In2NCl (P3m1)

This crystal was built from Ga2PI (P3m1; itself made from GaSe by substitution) by replacing P by N, then replacing I by Cl, then replacing Ga by In.

How was it computed?
We optimised the atoms and lattice with plane-wave rVV10 in the DFT code, keeping the symmetry.

Computing times, on virtual CPUs of a shared Intel Xeon (Granite Rapids) server
Method | k-points | One run
rVV10 | 8×8×1 | 2.4 min on 1 CPU
r2SCAN | 8×8×1 | 67 s on 1 CPU
HSE06 | 4×4×1 | 3.5 min on 2 CPUs
One run is the wall time to compute the 16-atom cell from scratch, at fixed geometry with those k-points, plus any analysis of its bands, orbitals and charges, which differs between methods.

A machine-learned potential finds that this structure, once disturbed, distorts and gains at least 82 meV per atom. The geometry comes from the rVV10 functional, which tends to make lattice constants too large, by up to about 3%.

Where are the atoms?
data_In2NCl
_symmetry_space_group_name_H-M 'P3m1'
_symmetry_Int_Tables_number 156
_cell_length_a 3.633
_cell_length_b 3.633
_cell_length_c 33.906
_cell_angle_alpha 90
_cell_angle_beta 90
_cell_angle_gamma 120
loop_
_atom_site_label
_atom_site_fract_x
_atom_site_fract_y
_atom_site_fract_z
N1 0 0 0.6965
N2 0.6667 0.3333 0.9373
N3 0.6667 0.3333 0.0418
N4 0.3333 0.6667 0.4569
In1 0.3333 0.6667 0.1914
In2 0 0 0.5474
In3 0.6667 0.3333 0.6864
In4 0 0 0.0444
In5 0.3333 0.6667 0.3026
In6 0.6667 0.3333 0.787
In7 0 0 0.9314
In8 0 0 0.4469
Cl1 0 0 0.3601
Cl2 0 0 0.1356
Cl3 0.3333 0.6667 0.6049
Cl4 0 0 0.8442

What does the calculation predict?
Property | rVV10
Formation energy (eV/atom) | −0.191
Volume per atom (Å³) | 24.23

It has no band gap in rVV10.